Relaxed structures: ScAu2Zn

In ScAu2Zn, every Au atom was replaced by Cu, Ag, Cd or Pt. Each began in the structure of ScAu2Zn, and the atoms and the lattice relaxed within its symmetry.

ScAu2Zn (Fm-3m), relaxed in PBEsol (VASP):
{"group": "Fm-3m", "cell": {"a": 6.477}, "sites": [["Au", "8c", 0.25, 0.25, 0.25], ["Sc", "4a", 0, 0, 0], ["Zn", "4b", 0, 0, 0.5]]}

ScAu2Zn (Fm-3m), relaxed in LDA (GPAW):
{"group": "Fm-3m", "cell": {"a": 6.415}, "sites": [["Au", "8c", 0.25, 0.25, 0.25], ["Sc", "4a", 0, 0, 0], ["Zn", "4b", 0, 0, 0.5]]}

ScAu2Zn (Fm-3m), relaxed in mBEEF (VASP):
{"group": "Fm-3m", "cell": {"a": 6.505}, "sites": [["Au", "8c", 0.25, 0.25, 0.25], ["Sc", "4a", 0, 0, 0], ["Zn", "4b", 0, 0, 0.5]]}

ScAu2Zn (Fm-3m), relaxed in HSE06 (VASP):
{"group": "Fm-3m", "cell": {"a": 6.553}, "sites": [["Au", "8c", 0.25, 0.25, 0.25], ["Sc", "4a", 0, 0, 0], ["Zn", "4b", 0, 0, 0.5]]}

ScAu2Zn (Fm-3m), relaxed in HSE12s (VASP):
{"group": "Fm-3m", "cell": {"a": 6.557}, "sites": [["Au", "8c", 0.25, 0.25, 0.25], ["Sc", "4a", 0, 0, 0], ["Zn", "4b", 0, 0, 0.5]]}

ScCu2Zn (Fm-3m), relaxed in PBEsol (VASP):
{"group": "Fm-3m", "cell": {"a": 6.099}, "sites": [["Cu", "8c", 0.25, 0.25, 0.25], ["Sc", "4a", 0, 0, 0], ["Zn", "4b", 0, 0, 0.5]]}

ScCu2Zn (Fm-3m), relaxed in LDA (GPAW):
{"group": "Fm-3m", "cell": {"a": 6.011}, "sites": [["Cu", "8c", 0.25, 0.25, 0.25], ["Sc", "4a", 0, 0, 0], ["Zn", "4b", 0, 0, 0.5]]}

ScCu2Zn (Fm-3m), relaxed in mBEEF (VASP):
{"group": "Fm-3m", "cell": {"a": 6.163}, "sites": [["Cu", "8c", 0.25, 0.25, 0.25], ["Sc", "4a", 0, 0, 0], ["Zn", "4b", 0, 0, 0.5]]}

ScAg2Zn (Fm-3m), unstable to distortion according to a learned potential, relaxed in PBEsol (VASP):
{"group": "Fm-3m", "cell": {"a": 6.475}, "sites": [["Ag", "8c", 0.25, 0.25, 0.25], ["Sc", "4a", 0, 0, 0], ["Zn", "4b", 0, 0, 0.5]]}

ScAg2Zn (Fm-3m), unstable to distortion according to a learned potential, relaxed in LDA (GPAW):
{"group": "Fm-3m", "cell": {"a": 6.387}, "sites": [["Ag", "8c", 0.25, 0.25, 0.25], ["Sc", "4a", 0, 0, 0], ["Zn", "4b", 0, 0, 0.5]]}

ScAg2Zn (Fm-3m), unstable to distortion according to a learned potential, relaxed in mBEEF (VASP):
{"group": "Fm-3m", "cell": {"a": 6.546}, "sites": [["Ag", "8c", 0.25, 0.25, 0.25], ["Sc", "4a", 0, 0, 0], ["Zn", "4b", 0, 0, 0.5]]}

ScCd2Zn (Fm-3m), relaxed in LDA (GPAW):
{"group": "Fm-3m", "cell": {"a": 6.574}, "sites": [["Cd", "8c", 0.25, 0.25, 0.25], ["Sc", "4a", 0, 0, 0], ["Zn", "4b", 0, 0, 0.5]]}

ScCd2Zn (Fm-3m), relaxed in r2SCAN (GPAW):
{"group": "Fm-3m", "cell": {"a": 6.734}, "sites": [["Cd", "8c", 0.25, 0.25, 0.25], ["Sc", "4a", 0, 0, 0], ["Zn", "4b", 0, 0, 0.5]]}

ScCd2Zn (Fm-3m), relaxed in mBEEF (VASP):
{"group": "Fm-3m", "cell": {"a": 6.776}, "sites": [["Cd", "8c", 0.25, 0.25, 0.25], ["Sc", "4a", 0, 0, 0], ["Zn", "4b", 0, 0, 0.5]]}

ScPt2Zn (Fm-3m), unstable to distortion according to a learned potential, relaxed in LDA (GPAW):
{"group": "Fm-3m", "cell": {"a": 6.229}, "sites": [["Pt", "8c", 0.25, 0.25, 0.25], ["Sc", "4a", 0, 0, 0], ["Zn", "4b", 0, 0, 0.5]]}

ScPt2Zn (Fm-3m), unstable to distortion according to a learned potential, relaxed in r2SCAN (GPAW):
{"group": "Fm-3m", "cell": {"a": 6.344}, "sites": [["Pt", "8c", 0.25, 0.25, 0.25], ["Sc", "4a", 0, 0, 0], ["Zn", "4b", 0, 0, 0.5]]}

ScPt2Zn (Fm-3m), unstable to distortion according to a learned potential, relaxed in mBEEF (VASP):
{"group": "Fm-3m", "cell": {"a": 6.312}, "sites": [["Pt", "8c", 0.25, 0.25, 0.25], ["Sc", "4a", 0, 0, 0], ["Zn", "4b", 0, 0, 0.5]]}

ScPt2Zn (Fm-3m), unstable to distortion according to a learned potential, relaxed in HSE06 (VASP):
{"group": "Fm-3m", "cell": {"a": 6.349}, "sites": [["Pt", "8c", 0.25, 0.25, 0.25], ["Sc", "4a", 0, 0, 0], ["Zn", "4b", 0, 0, 0.5]]}

ScPt2Zn (Fm-3m), unstable to distortion according to a learned potential, relaxed in HSE12s (VASP):
{"group": "Fm-3m", "cell": {"a": 6.346}, "sites": [["Pt", "8c", 0.25, 0.25, 0.25], ["Sc", "4a", 0, 0, 0], ["Zn", "4b", 0, 0, 0.5]]}

ScCd2Zn (Fm-3m), held on the lattice of ScAu2Zn, relaxed in PBEsol (VASP):
{"group": "Fm-3m", "cell": {"a": 6.477}, "sites": [["Cd", "8c", 0.25, 0.25, 0.25], ["Sc", "4a", 0, 0, 0], ["Zn", "4b", 0, 0, 0.5]]}

ScCd2Zn (Fm-3m), held on the lattice of ScAu2Zn, relaxed in LDA (GPAW):
{"group": "Fm-3m", "cell": {"a": 6.415}, "sites": [["Cd", "8c", 0.25, 0.25, 0.25], ["Sc", "4a", 0, 0, 0], ["Zn", "4b", 0, 0, 0.5]]}

ScCd2Zn (Fm-3m), held on the lattice of ScAu2Zn, relaxed in r2SCAN (GPAW):
{"group": "Fm-3m", "cell": {"a": 6.539}, "sites": [["Cd", "8c", 0.25, 0.25, 0.25], ["Sc", "4a", 0, 0, 0], ["Zn", "4b", 0, 0, 0.5]]}

ScCd2Zn (Fm-3m), held on the lattice of ScAu2Zn, relaxed in mBEEF (VASP):
{"group": "Fm-3m", "cell": {"a": 6.505}, "sites": [["Cd", "8c", 0.25, 0.25, 0.25], ["Sc", "4a", 0, 0, 0], ["Zn", "4b", 0, 0, 0.5]]}
